Relaxed structures: ZnSnSb2

Films of ZnSnSb2 with (110) faces were cut to different thicknesses. Each has the bulk's composition, and bare surfaces. The in-plane lattice was held at the bulk's, and all atoms relaxed.

The (110) surface of ZnSnSb2 (I-42d), 4.4 Å film, relaxed in r2SCAN (VASP):
8
Lattice="7.7506 0.0057 0 -2.6136 7.2966 0 0 0 15.4681" pbc="T T F"
Sb 2.518 1.166 6.246
Sb 4.838 4.608 6.473
Sn -2.306 7.22 7.314
Zn 2.633 3.434 7.536
Zn 1.327 7.082 7.932
Sn -1 3.572 8.154
Sb 6.145 0.959 8.996
Sb 1.211 4.814 9.222
